Ti2CuB2 (P4/mbm)

This crystal was derived from Ti2RuB2 (P4/mbm) by replacing Ru by Cu.

Our DFT code relaxed the cell in r2SCAN, with our DFT code's soft PAW datasets, plane waves to 500 eV, Gaussian smearing of 0.1 eV. A copy was also relaxed with PBEsol (our DFT code).

Computing times, on virtual CPUs of a shared AMD EPYC server
Method | k-points | One run
r2SCAN (our DFT code) | 6×6×10 | 42 s on 1 CPU
PBEsol (our DFT code) | 6×6×10 | 27 s on 1 CPU
rMS-RPBEl (VASP) | 6×6×10 | not given
TPSS (VASP) | 6×6×10 | not given
HSE06 (our DFT code) | 6×6×10 | 49 s on 6 CPUs
One run is the wall time to compute the 10-atom cell from scratch, at fixed geometry with those k-points, plus any analysis of its bands, orbitals and charges, which differs between methods.

The resistivity is only the part that phonons cause in a perfect, ordered crystal, by the Boltzmann equation with harmonic phonons and no thermal expansion. In tests, half of 74 compounds measured 1.1 to 2 times r2SCAN's value, or 1.2 to 2.1 times PBEsol's, in part from their defects. A quarter measured more, carbides often several times as much, and a few about a third less than was computed. The mean over directions is the inverse of the mean conductivity, and is near a polycrystal's value.

Formation energy (eV/atom): r2SCAN gives −0.630, PBEsol gives −0.630
Volume per atom (Å³): r2SCAN gives 10.71, PBEsol gives 10.51
Resistivity from phonons at 300 K (mean over directions), in μΩ cm: r2SCAN gives 44.4, PBEsol gives 41.0
Bulk modulus (GPa): PBEsol gives 208

It has no band gap in r2SCAN, and the states at the Fermi level are mainly Ti d. It has none in HSE06 either.

At 0 K, r2SCAN finds no imaginary vibration in a supercell of 160 atoms.

data_Ti2CuB2
_symmetry_space_group_name_H-M 'P4/mbm'
_symmetry_Int_Tables_number 127
_cell_length_a 5.757
_cell_length_b 5.757
_cell_length_c 3.232
_cell_angle_alpha 90
_cell_angle_beta 90
_cell_angle_gamma 90
loop_
_atom_site_label
_atom_site_fract_x
_atom_site_fract_y
_atom_site_fract_z
B1 0.1058 0.3942 0.5
Ti1 0.3211 0.1789 0
Cu1 0 0 0.5